Relaxed structures: CaBi2O6

Biaxial strain was applied to CaBi2O6 in the (0001) plane. Positive strain is tensile. Indices refer to the conventional cell of the ordered crystal (P-31m). The atoms and the rest of the lattice relaxed, so that the only stress is the imposed one.

CaBi2O6 (P-31m), relaxed in BLYP+D3(BJ) (SIESTA) (doubtful: it relaxed to a cell whose proportions differ from the given one's by over 8%):
{"group": "P-31m", "cell": {"a": 5.727, "c": 4.848}, "sites": [["Bi", "2d", "1/3", "2/3", 0.5], ["Ca", "1a", 0, 0, 0], ["O", "6k", 0, 0.3576, 0.2558]]}

CaBi2O6 (P-31m), -1% biaxial strain in the (0001) plane, relaxed in HSE06 (our DFT code):
{"group": "P-31m", "cell": {"a": 5.448, "c": 5.099}, "sites": [["Bi", "2d", "1/3", "2/3", 0.5], ["Ca", "1a", 0, 0, 0], ["O", "6k", 0, 0.3604, 0.2763]]}

CaBi2O6 (P-31m), -1% biaxial strain in the (0001) plane, relaxed in PBEsol (our DFT code):
{"group": "P-31m", "cell": {"a": 5.479, "c": 5.049}, "sites": [["Bi", "2d", "1/3", "2/3", 0.5], ["Ca", "1a", 0, 0, 0], ["O", "6k", 0, 0.3585, 0.2695]]}

CaBi2O6 (P-31m), -1% biaxial strain in the (0001) plane, relaxed in r2SCAN (our DFT code):
{"group": "P-31m", "cell": {"a": 5.479, "c": 5.059}, "sites": [["Bi", "2d", "1/3", "2/3", 0.5], ["Ca", "1a", 0, 0, 0], ["O", "6k", 0, 0.3592, 0.2719]]}

CaBi2O6 (P-31m), -1% biaxial strain in the (0001) plane, relaxed in BLYP+D3(BJ) (SIESTA):
{"group": "P-31m", "cell": {"a": 5.67, "c": 4.914}, "sites": [["Bi", "2d", "1/3", "2/3", 0.5], ["Ca", "1a", 0, 0, 0], ["O", "6k", 0, 0.3575, 0.2564]]}

CaBi2O6 (P-31m), -0.5% biaxial strain in the (0001) plane, relaxed in HSE06 (our DFT code):
{"group": "P-31m", "cell": {"a": 5.476, "c": 5.071}, "sites": [["Bi", "2d", "1/3", "2/3", 0.5], ["Ca", "1a", 0, 0, 0], ["O", "6k", 0, 0.3609, 0.2761]]}

CaBi2O6 (P-31m), -0.5% biaxial strain in the (0001) plane, relaxed in PBEsol (our DFT code):
{"group": "P-31m", "cell": {"a": 5.507, "c": 5.018}, "sites": [["Bi", "2d", "1/3", "2/3", 0.5], ["Ca", "1a", 0, 0, 0], ["O", "6k", 0, 0.3589, 0.2692]]}

CaBi2O6 (P-31m), -0.5% biaxial strain in the (0001) plane, relaxed in r2SCAN (our DFT code):
{"group": "P-31m", "cell": {"a": 5.506, "c": 5.029}, "sites": [["Bi", "2d", "1/3", "2/3", 0.5], ["Ca", "1a", 0, 0, 0], ["O", "6k", 0, 0.3596, 0.2716]]}

CaBi2O6 (P-31m), -0.5% biaxial strain in the (0001) plane, relaxed in BLYP+D3(BJ) (SIESTA) (doubtful: it relaxed to a cell whose proportions differ from the given one's by over 8%):
{"group": "P-31m", "cell": {"a": 5.699, "c": 4.88}, "sites": [["Bi", "2d", "1/3", "2/3", 0.5], ["Ca", "1a", 0, 0, 0], ["O", "6k", 0, 0.3576, 0.2561]]}

CaBi2O6 (P-31m), +0.5% biaxial strain in the (0001) plane, relaxed in HSE06 (our DFT code):
{"group": "P-31m", "cell": {"a": 5.531, "c": 5.016}, "sites": [["Bi", "2d", "1/3", "2/3", 0.5], ["Ca", "1a", 0, 0, 0], ["O", "6k", 0, 0.3619, 0.2756]]}

CaBi2O6 (P-31m), +0.5% biaxial strain in the (0001) plane, relaxed in PBEsol (our DFT code):
{"group": "P-31m", "cell": {"a": 5.562, "c": 4.958}, "sites": [["Bi", "2d", "1/3", "2/3", 0.5], ["Ca", "1a", 0, 0, 0], ["O", "6k", 0, 0.3597, 0.2686]]}

CaBi2O6 (P-31m), +0.5% biaxial strain in the (0001) plane, relaxed in r2SCAN (our DFT code):
{"group": "P-31m", "cell": {"a": 5.562, "c": 4.97}, "sites": [["Bi", "2d", "1/3", "2/3", 0.5], ["Ca", "1a", 0, 0, 0], ["O", "6k", 0, 0.3604, 0.2711]]}

CaBi2O6 (P-31m), +0.5% biaxial strain in the (0001) plane, relaxed in BLYP+D3(BJ) (SIESTA) (doubtful: it relaxed to a cell whose proportions differ from the given one's by over 8%):
{"group": "P-31m", "cell": {"a": 5.756, "c": 4.816}, "sites": [["Bi", "2d", "1/3", "2/3", 0.5], ["Ca", "1a", 0, 0, 0], ["O", "6k", 0, 0.3576, 0.2556]]}

CaBi2O6 (P-31m), +1% biaxial strain in the (0001) plane, relaxed in HSE06 (our DFT code):
{"group": "P-31m", "cell": {"a": 5.558, "c": 4.989}, "sites": [["Bi", "2d", "1/3", "2/3", 0.5], ["Ca", "1a", 0, 0, 0], ["O", "6k", 0, 0.3623, 0.2755]]}

CaBi2O6 (P-31m), +1% biaxial strain in the (0001) plane, relaxed in PBEsol (our DFT code):
{"group": "P-31m", "cell": {"a": 5.59, "c": 4.928}, "sites": [["Bi", "2d", "1/3", "2/3", 0.5], ["Ca", "1a", 0, 0, 0], ["O", "6k", 0, 0.36, 0.2684]]}

CaBi2O6 (P-31m), +1% biaxial strain in the (0001) plane, relaxed in r2SCAN (our DFT code):
{"group": "P-31m", "cell": {"a": 5.589, "c": 4.941}, "sites": [["Bi", "2d", "1/3", "2/3", 0.5], ["Ca", "1a", 0, 0, 0], ["O", "6k", 0, 0.3607, 0.2708]]}

CaBi2O6 (P-31m), +1% biaxial strain in the (0001) plane, relaxed in BLYP+D3(BJ) (SIESTA) (doubtful: it relaxed to a cell whose proportions differ from the given one's by over 8%):
{"group": "P-31m", "cell": {"a": 5.785, "c": 4.782}, "sites": [["Bi", "2d", "1/3", "2/3", 0.5], ["Ca", "1a", 0, 0, 0], ["O", "6k", 0, 0.3575, 0.2553]]}

CaBi2O6 (P-31m), +1% biaxial strain in the (0001) plane, other dimensions held, relaxed in HSE06 (our DFT code):
{"group": "P-31m", "cell": {"a": 5.558, "c": 5.043}, "sites": [["Bi", "2d", "1/3", "2/3", 0.5], ["Ca", "1a", 0, 0, 0], ["O", "6k", 0, 0.3625, 0.2771]]}

CaBi2O6 (P-31m), +1% biaxial strain in the (0001) plane, other dimensions held, relaxed in PBEsol (our DFT code):
{"group": "P-31m", "cell": {"a": 5.59, "c": 4.988}, "sites": [["Bi", "2d", "1/3", "2/3", 0.5], ["Ca", "1a", 0, 0, 0], ["O", "6k", 0, 0.3602, 0.2702]]}

CaBi2O6 (P-31m), +1% biaxial strain in the (0001) plane, other dimensions held, relaxed in r2SCAN (our DFT code):
{"group": "P-31m", "cell": {"a": 5.589, "c": 5.0}, "sites": [["Bi", "2d", "1/3", "2/3", 0.5], ["Ca", "1a", 0, 0, 0], ["O", "6k", 0, 0.3609, 0.2726]]}

CaBi2O6 (P-31m), +1% biaxial strain in the (0001) plane, other dimensions held, relaxed in BLYP+D3(BJ) (SIESTA) (doubtful: it relaxed to a cell whose proportions differ from the given one's by over 8%):
{"group": "P-31m", "cell": {"a": 5.785, "c": 4.848}, "sites": [["Bi", "2d", "1/3", "2/3", 0.5], ["Ca", "1a", 0, 0, 0], ["O", "6k", 0, 0.3578, 0.2572]]}
